Relaxed structures: YAgS2

The outermost plane of S on both faces of a (001) film of YAgS2 was replaced by O, Se or Te. The film has 24 atoms in its cell. They relaxed, at the in-plane lattice that an earlier step gave it.

A (001) film of YAgS2, about 12 Å thick (on the ordered crystal's own axes), relaxed in PBEsol:
24
Lattice="6.4161 0 0 0 6.4161 0 0 0 23.3884" pbc="T T F"
S 4.605 1.397 6.464
S 1.811 5.019 6.464
Y 0 3.208 7.12
Ag 0 0 7.601
Ag 3.208 3.208 7.601
Y 3.208 0 8.302
S 1.341 1.867 8.853
S 5.075 4.549 8.853
S 4.52 1.312 10.516
S 1.896 5.104 10.516
Y 0 3.208 10.96
Ag 0 0 11.694
Ag 3.208 3.208 11.694
Y 3.208 0 12.429
S 1.312 1.896 12.872
S 5.104 4.52 12.872
S 4.549 1.341 14.535
S 1.867 5.075 14.535
Y 0 3.208 15.087
Ag 0 0 15.788
Ag 3.208 3.208 15.788
Y 3.208 0 16.269
S 1.397 1.811 16.924
S 5.019 4.605 16.924

A (001) film of YAgS2, about 12 Å thick (on the ordered crystal's own axes), with O for the outermost S, relaxed in PBEsol:
24
Lattice="6.4161 0 0 0 6.4161 0 0 0 23.4605" pbc="T T F"
O 4.739 1.531 7.137
O 1.677 4.885 7.137
Y 0 3.208 7.272
Ag 0 0 7.896
Ag 3.208 3.208 7.896
Y 3.208 0 8.047
S 1.389 1.819 8.929
S 5.028 4.597 8.929
S 4.54 1.332 10.525
S 1.876 5.084 10.525
Y 0 3.208 11.097
Ag 0 0 11.73
Ag 3.208 3.208 11.73
Y 3.208 0 12.363
S 1.332 1.876 12.935
S 5.084 4.54 12.935
S 4.597 1.389 14.532
S 1.819 5.028 14.532
Y 0 3.208 15.413
Ag 0 0 15.564
Ag 3.208 3.208 15.564
Y 3.208 0 16.188
O 1.531 1.677 16.324
O 4.885 4.739 16.324

A (001) film of YAgS2, about 12 Å thick (on the ordered crystal's own axes), with Se for the outermost S, relaxed in PBEsol:
24
Lattice="6.4161 0 0 0 6.4161 0 0 0 23.4605" pbc="T T F"
Se 4.566 1.358 6.292
Se 1.85 5.058 6.292
Y 0 3.208 7.134
Ag 0 0 7.618
Ag 3.208 3.208 7.618
Y 3.208 0 8.379
S 1.335 1.873 8.881
S 5.081 4.543 8.881
S 4.517 1.309 10.557
S 1.899 5.107 10.557
Y 0 3.208 10.976
Ag 0 0 11.73
Ag 3.208 3.208 11.73
Y 3.208 0 12.485
S 1.309 1.899 12.904
S 5.107 4.517 12.904
S 4.543 1.335 14.579
S 1.873 5.081 14.579
Y 0 3.208 15.081
Ag 0 0 15.842
Ag 3.208 3.208 15.842
Y 3.208 0 16.326
Se 1.358 1.85 17.169
Se 5.058 4.566 17.169

A (001) film of YAgS2, about 12 Å thick (on the ordered crystal's own axes), with Te for the outermost S, relaxed in PBEsol:
24
Lattice="6.4161 0 0 0 6.4161 0 0 0 23.4605" pbc="T T F"
Te 4.53 1.322 5.983
Te 1.886 5.094 5.983
Y 0 3.208 7.139
Ag 0 0 7.545
Ag 3.208 3.208 7.545
Y 3.208 0 8.429
S 1.338 1.87 8.88
S 5.079 4.546 8.88
S 4.514 1.306 10.561
S 1.902 5.11 10.561
Y 0 3.208 10.955
Ag 0 0 11.73
Ag 3.208 3.208 11.73
Y 3.208 0 12.506
S 1.306 1.902 12.9
S 5.11 4.514 12.9
S 4.546 1.338 14.58
S 1.87 5.079 14.58
Y 0 3.208 15.031
Ag 0 0 15.915
Ag 3.208 3.208 15.915
Y 3.208 0 16.321
Te 1.322 1.886 17.477
Te 5.094 4.53 17.477
